Relaxed structures: TaAl7

In TaAl7, one Al atom in 56 (next to 10 Al and 2 Ta) was replaced by Hg or Pb. All runs used one cell of 64 atoms, in which the atoms and the lattice relaxed.

TaAl7 (Fm-3m), relaxed in r2SCAN+SOC:
{"group": "Fm-3m", "cell": {"a": 7.999}, "sites": [["Al", "4b", 0, 0, 0.5], ["Al", "24d", 0, 0.25, 0.25], ["Ta", "4a", 0, 0, 0]]}

TaAl7 (Fm-3m), relaxed in HSE06:
{"group": "Fm-3m", "cell": {"a": 8.032}, "sites": [["Al", "4b", 0, 0, 0.5], ["Al", "24d", 0, 0.25, 0.25], ["Ta", "4a", 0, 0, 0]]}

Hg substituting for Al (next to 10 Al and 2 Ta) in TaAl7 (Fm-3m), 1 in 56, relaxed in r2SCAN:
{"group": "Immm", "cell": {"a": 11.313, "b": 11.395, "c": 15.967}, "sites": [["Al", "2b", 0, 0.5, 0.5], ["Al", "2c", 0, 0, 0.5], ["Al", "2d", 0, 0.5, 0], ["Al", "4e", 0.245, 0.5, 0.5], ["Al", "4f", 0.2495, 0, 0.5], ["Al", "4i", 0, 0, 0.2487], ["Al", "4j", 0, 0.5, 0.2516], ["Al", "8k", 0.25, 0.25, 0.25], ["Al", "8l", 0, 0.2514, 0.2512], ["Al", "8n", 0.2498, 0.2499, 0], ["Al", "16o", 0.1246, 0.1245, 0.3746], ["Al", "16o", 0.1252, 0.375, 0.3758], ["Al", "16o", 0.1253, 0.1294, 0.1257], ["Al", "16o", 0.1257, 0.3764, 0.1269], ["Hg", "2a", 0, 0, 0], ["Ta", "4g", 0, 0.2601, 0], ["Ta", "4h", 0, 0.249, 0.5], ["Ta", "8m", 0.2471, 0, 0.2477]]}

Hg substituting for Al (next to 10 Al and 2 Ta) in TaAl7 (Fm-3m), 1 in 56, relaxed in PBEsol:
{"group": "Immm", "cell": {"a": 11.319, "b": 11.411, "c": 15.984}, "sites": [["Al", "2b", 0, 0.5, 0.5], ["Al", "2c", 0, 0, 0.5], ["Al", "2d", 0, 0.5, 0], ["Al", "4e", 0.2456, 0.5, 0.5], ["Al", "4f", 0.2488, 0, 0.5], ["Al", "4i", 0, 0, 0.2489], ["Al", "4j", 0, 0.5, 0.2513], ["Al", "8k", 0.25, 0.25, 0.25], ["Al", "8l", 0, 0.2515, 0.2512], ["Al", "8n", 0.2498, 0.2496, 0], ["Al", "16o", 0.1245, 0.1247, 0.3745], ["Al", "16o", 0.1251, 0.1288, 0.1258], ["Al", "16o", 0.1253, 0.3752, 0.3758], ["Al", "16o", 0.1258, 0.3762, 0.1265], ["Hg", "2a", 0, 0, 0], ["Ta", "4g", 0, 0.2593, 0], ["Ta", "4h", 0, 0.249, 0.5], ["Ta", "8m", 0.2475, 0, 0.2482]]}

Hg substituting for Al (next to 10 Al and 2 Ta) in TaAl7 (Fm-3m), 1 in 56, relaxed in r2SCAN+SOC:
{"group": "Immm", "cell": {"a": 11.313, "b": 11.39, "c": 15.962}, "sites": [["Al", "2b", 0, 0.5, 0.5], ["Al", "2c", 0, 0, 0.5], ["Al", "2d", 0, 0.5, 0], ["Al", "4e", 0.2455, 0.5, 0.5], ["Al", "4f", 0.2495, 0, 0.5], ["Al", "4i", 0, 0, 0.2488], ["Al", "4j", 0, 0.5, 0.2515], ["Al", "8k", 0.25, 0.25, 0.25], ["Al", "8l", 0, 0.2513, 0.2511], ["Al", "8n", 0.2498, 0.2499, 0], ["Al", "16o", 0.1246, 0.1245, 0.3746], ["Al", "16o", 0.1252, 0.1291, 0.1256], ["Al", "16o", 0.1252, 0.375, 0.3757], ["Al", "16o", 0.1257, 0.3763, 0.1268], ["Hg", "2a", 0, 0, 0], ["Ta", "4g", 0, 0.2597, 0], ["Ta", "4h", 0, 0.2492, 0.5], ["Ta", "8m", 0.2471, 0, 0.2477]]}

Hg substituting for Al (next to 10 Al and 2 Ta) in TaAl7 (Fm-3m), 1 in 56, relaxed in HSE06:
{"group": "Immm", "cell": {"a": 11.337, "b": 11.459, "c": 16.043}, "sites": [["Al", "2b", 0, 0.5, 0.5], ["Al", "2c", 0, 0, 0.5], ["Al", "2d", 0, 0.5, 0], ["Al", "4e", 0.245, 0.5, 0.5], ["Al", "4f", 0.2489, 0, 0.5], ["Al", "4i", 0, 0, 0.2484], ["Al", "4j", 0, 0.5, 0.2516], ["Al", "8k", 0.25, 0.25, 0.25], ["Al", "8l", 0, 0.2525, 0.2515], ["Al", "8n", 0.2497, 0.2492, 0], ["Al", "16o", 0.1242, 0.1247, 0.3744], ["Al", "16o", 0.1249, 0.1296, 0.1256], ["Al", "16o", 0.1255, 0.3755, 0.3761], ["Al", "16o", 0.1259, 0.3765, 0.1272], ["Hg", "2a", 0, 0, 0], ["Ta", "4g", 0, 0.2618, 0], ["Ta", "4h", 0, 0.2485, 0.5], ["Ta", "8m", 0.2462, 0, 0.2477]]}

Pb substituting for Al (next to 10 Al and 2 Ta) in TaAl7 (Fm-3m), 1 in 56, relaxed in r2SCAN:
{"group": "Immm", "cell": {"a": 11.297, "b": 11.491, "c": 15.982}, "sites": [["Al", "2b", 0, 0.5, 0.5], ["Al", "2c", 0, 0, 0.5], ["Al", "2d", 0, 0.5, 0], ["Al", "4e", 0.2423, 0.5, 0.5], ["Al", "4f", 0.2492, 0.5, 0], ["Al", "4i", 0, 0, 0.2467], ["Al", "4j", 0, 0.5, 0.2529], ["Al", "8k", 0.25, 0.25, 0.25], ["Al", "8l", 0, 0.2528, 0.2519], ["Al", "8n", 0.2494, 0.249, 0], ["Al", "16o", 0.1247, 0.1242, 0.3736], ["Al", "16o", 0.1249, 0.3748, 0.3767], ["Al", "16o", 0.1255, 0.3771, 0.1285], ["Al", "16o", 0.1266, 0.134, 0.128], ["Pb", "2a", 0, 0, 0], ["Ta", "4g", 0, 0.2661, 0], ["Ta", "4h", 0, 0.2448, 0.5], ["Ta", "8m", 0.2478, 0, 0.247]]}

Pb substituting for Al (next to 10 Al and 2 Ta) in TaAl7 (Fm-3m), 1 in 56, relaxed in PBEsol:
{"group": "Immm", "cell": {"a": 11.297, "b": 11.514, "c": 16.007}, "sites": [["Al", "2b", 0, 0.5, 0.5], ["Al", "2c", 0, 0, 0.5], ["Al", "2d", 0, 0.5, 0], ["Al", "4e", 0.2425, 0.5, 0.5], ["Al", "4f", 0.2497, 0.5, 0], ["Al", "4i", 0, 0, 0.2467], ["Al", "4j", 0, 0.5, 0.2528], ["Al", "8k", 0.25, 0.25, 0.25], ["Al", "8l", 0, 0.253, 0.252], ["Al", "8n", 0.2493, 0.2484, 0], ["Al", "16o", 0.1246, 0.1244, 0.3736], ["Al", "16o", 0.125, 0.375, 0.3766], ["Al", "16o", 0.1256, 0.377, 0.1283], ["Al", "16o", 0.1264, 0.1336, 0.128], ["Pb", "2a", 0, 0, 0], ["Ta", "4g", 0, 0.2662, 0], ["Ta", "4h", 0, 0.2448, 0.5], ["Ta", "8m", 0.2477, 0, 0.2476]]}

Pb substituting for Al (next to 10 Al and 2 Ta) in TaAl7 (Fm-3m), 1 in 56, relaxed in r2SCAN+SOC:
{"group": "Immm", "cell": {"a": 11.309, "b": 11.475, "c": 15.974}, "sites": [["Al", "2b", 0, 0.5, 0.5], ["Al", "2c", 0, 0, 0.5], ["Al", "2d", 0, 0.5, 0], ["Al", "4e", 0.242, 0.5, 0.5], ["Al", "4f", 0.2496, 0.5, 0], ["Al", "4i", 0, 0, 0.2469], ["Al", "4j", 0, 0.5, 0.2525], ["Al", "8k", 0.25, 0.25, 0.25], ["Al", "8l", 0, 0.2528, 0.2517], ["Al", "8n", 0.2495, 0.249, 0], ["Al", "16o", 0.1247, 0.1243, 0.3737], ["Al", "16o", 0.1248, 0.3747, 0.3764], ["Al", "16o", 0.1255, 0.377, 0.1281], ["Al", "16o", 0.1268, 0.1336, 0.1281], ["Pb", "2a", 0, 0, 0], ["Ta", "4g", 0, 0.2642, 0], ["Ta", "4h", 0, 0.2454, 0.5], ["Ta", "8m", 0.2479, 0, 0.2472]]}

Pb substituting for Al (next to 10 Al and 2 Ta) in TaAl7 (Fm-3m), 1 in 56, relaxed in HSE06:
{"group": "Immm", "cell": {"a": 10.97, "b": 11.883, "c": 16.228}, "sites": [["Al", "2b", 0, 0.5, 0.5], ["Al", "2c", 0, 0, 0.5], ["Al", "2d", 0, 0.5, 0], ["Al", "4e", 0.2434, 0.5, 0.5], ["Al", "4f", 0.2495, 0.5, 0], ["Al", "4i", 0, 0, 0.2429], ["Al", "4j", 0, 0.5, 0.2565], ["Al", "8k", 0.25, 0.25, 0.25], ["Al", "8l", 0, 0.2546, 0.2529], ["Al", "8n", 0.2498, 0.2485, 0], ["Al", "16o", 0.1243, 0.373, 0.3797], ["Al", "16o", 0.125, 0.1237, 0.3698], ["Al", "16o", 0.1254, 0.1378, 0.127], ["Al", "16o", 0.1256, 0.377, 0.1318], ["Pb", "2a", 0, 0, 0], ["Ta", "4g", 0, 0.2797, 0], ["Ta", "4h", 0, 0.2272, 0.5], ["Ta", "8m", 0.2492, 0, 0.2444]]}
